Computed properties of Ga2SiTe (P3m1)

Ga2SiTe was modelled from Ga2CTe (P3m1; itself made from GaAs by substitution) by replacing C by Si.

The geometry is from PBE+D3(BJ) (GPAW, 500 eV cutoff) under symmetry constraints. Values from r2SCAN+rVV10 (VASP) and LDA (Quantum ESPRESSO) follow a separate relaxation.

Computing times, on virtual CPUs of a shared server
Method | k-points | One run
PBE+D3(BJ) (GPAW) | 9×9×4 | 30 s on 2 CPUs
LDA (Quantum ESPRESSO) | 9×9×4 | not given
r2SCAN+rVV10 (VASP) | 9×9×4 | not given
One run is the wall time to compute the 4-atom cell from scratch, at fixed geometry with those k-points, plus any analysis of its bands, orbitals and charges, which differs between methods.

Property | Method and value
Formation energy (eV/atom) | PBE+D3(BJ) gives −0.059, r2SCAN+rVV10 gives −0.122, LDA gives −0.066
Volume per atom (Å³) | PBE+D3(BJ) gives 25.83, r2SCAN+rVV10 gives 25.49, LDA gives 24.64
Bulk modulus (GPa) | PBE+D3(BJ) gives 52
Highest TO phonon at Γ (cm⁻¹) | PBE+D3(BJ) gives 380

It has no band gap in PBE+D3(BJ). Local-orbital vdW-DF2 in the program SIESTA disagrees on the volume per atom, giving 29.92 Å³.

At 0 K, PBE+D3(BJ) finds no imaginary vibration at the zone centre.

{"space_group": "P3m1 (No. 156)", "abc_angstrom": [4.151, 4.151, 6.926], "angles": [90, 90, 120], "sites": [["Si", "1c", 0.6667, 0.3333, 0.8954], ["Ga", "1b", 0.3333, 0.6667, 0.9463], ["Ga", "1c", 0.6667, 0.3333, 0.5473], ["Te", "1b", 0.3333, 0.6667, 0.359]]}